Orthorhombic CoRh2Se2S2 from first principles

This crystal was built from CoRh2S4 (Fd-3m) by replacing 50% of the S by Se in an ordered pattern.

How was it computed?
r2SCAN: meta-GGA DFT (our DFT code), gave the structure
HSE06: hybrid DFT (our DFT code), at the r2SCAN geometry
PBEsol: plane-wave DFT (our DFT code), relaxed for itself
SevenNet-0: machine-learned potential, relaxed for itself

Computing times, on virtual CPUs of a shared Intel Xeon server
Method | k-points | One run
r2SCAN (our DFT code) | 6×6×6 | 1.7 min on 6 CPUs
r2SCAN (VASP) | 6×6×6 | not given
PBEsol (our DFT code) | 6×6×6 | 2.6 min on 2 CPUs
r2SCAN (our DFT code, second run) | 6×6×6 | 6.7 min on 1 CPU
HSE06 (our DFT code) | 6×6×6 | 14 min on 12 CPUs
HSE03 (our DFT code) | 6×6×6 | 13 min on 12 CPUs
SevenNet-0 | n/a | under 1 s on 1 CPU
One run is the wall time to compute the 14-atom cell from scratch, at fixed geometry with those k-points, plus any analysis of its bands, orbitals and charges, which differs between methods.

The properties listed below are for a state with no moment on Co. The formation energy's elemental references include the S8 molecule. HSE06 tends to make a metal's bands too wide and its moments too large, so a GGA is often nearer to measurement. The density of states is a broadened average over interpolated bands, and can be 20% or more from the value at the Fermi level itself.

Where are the atoms?
data_CoRh2Se2S2
_symmetry_space_group_name_H-M 'Imma'
_symmetry_Int_Tables_number 74
_cell_length_a 6.925
_cell_length_b 7.009
_cell_length_c 9.862
_cell_angle_alpha 90
_cell_angle_beta 90
_cell_angle_gamma 90
loop_
_atom_site_label
_atom_site_fract_x
_atom_site_fract_y
_atom_site_fract_z
Se1 0 0.0015 0.7476
S1 0.2369 0.25 0.0085
Co1 0 0.25 0.6055
Rh1 0 0 0
Rh2 0.25 0.25 0.25

What does the calculation predict?
Property | r2SCAN | HSE06 | PBEsol | SevenNet-0
Formation energy (eV/atom) | −0.464 | n/a | −0.458 | −0.391
Volume per atom (Å³) | 17.10 | n/a | 16.62 | 17.68
Bulk modulus (GPa) | n/a | n/a | 143 | 94
Density of states within 0.4 eV of E_F (states/eV per atom) | 0.62 | 0.47 | 0.58 | n/a
Shear modulus (GPa) | n/a | n/a | 44 | 22
Debye temperature from elasticity (K) | n/a | n/a | 329 | 235

It has no band gap in r2SCAN, and the states at the Fermi level are mainly Co d and Rh d. It has none in HSE06 or HSE03 either.

What is known of its stability?
At 0 K, PBEsol finds it unstable, with imaginary vibration at the zone centre (down to 58i cm⁻¹).